Crystal record: Hf3V2 (P3m1)

Hf3V2 was built from Ti3Ta2 (P3m1; itself made from Ti by substitution) by replacing Ti by Hf, then replacing Ta by V.

PBEsol: plane-wave DFT (GPAW), gave the structure
MACE-MPA-0: machine-learned potential, relaxed for itself
LDA: plane-wave DFT (VASP), at the PBEsol geometry

Computing times, on virtual CPUs of a shared server
Method | k-points | One run
PBEsol (GPAW) | 13×13×2 | 17 min on 8 CPUs
LDA (VASP) | 13×13×2 | not given
MACE-MPA-0 | n/a | under 1 s on 1 CPU
One run is the wall time to compute the 10-atom cell from scratch, at fixed geometry with those k-points, plus any analysis of its bands, orbitals and charges, which differs between methods.

A machine-learned potential finds that this structure, once disturbed, distorts and gains at least 143 meV per atom. The density of states is a broadened average over interpolated bands, and can be 20% or more from the value at the Fermi level itself. The spins were started parallel, and another order may lie lower.

data_Hf3V2
_symmetry_space_group_name_H-M 'P3m1'
_symmetry_Int_Tables_number 156
_cell_length_a 3.102
_cell_length_b 3.102
_cell_length_c 22.334
_cell_angle_alpha 90
_cell_angle_beta 90
_cell_angle_gamma 120
loop_
_atom_site_label
_atom_site_fract_x
_atom_site_fract_y
_atom_site_fract_z
Hf1 0.6667 0.3333 0.1324
Hf2 0.3333 0.6667 0.2481
Hf3 0.6667 0.3333 0.3601
Hf4 0.3333 0.6667 0.4759
Hf5 0.6667 0.3333 0.7457
Hf6 0.6667 0.3333 0.939
V1 0.3333 0.6667 0.0363
V2 0.6667 0.3333 0.5734
V3 0.3333 0.6667 0.6471
V4 0.3333 0.6667 0.842

Property | Method and value
Formation energy (eV/atom) | PBEsol gives 0.270, MACE-MPA-0 gives 0.247
Spin moment per atom (μB) | PBEsol gives 0.26, LDA gives 0.11
Volume per atom (Å³) | PBEsol gives 18.62, MACE-MPA-0 gives 19.08
Density of states at E_F (states/eV per atom) | PBEsol gives 1.11, LDA gives 1.40

It has no band gap in PBEsol, and the states at the Fermi level are mainly V d and Hf d. In Quantum ESPRESSO, PBEsol converged to another spin state.

At 0 K, MACE-MPA-0 finds it unstable, with imaginary vibration at the zone centre (down to 27i cm⁻¹). In PBEsol it is unstable against its elements.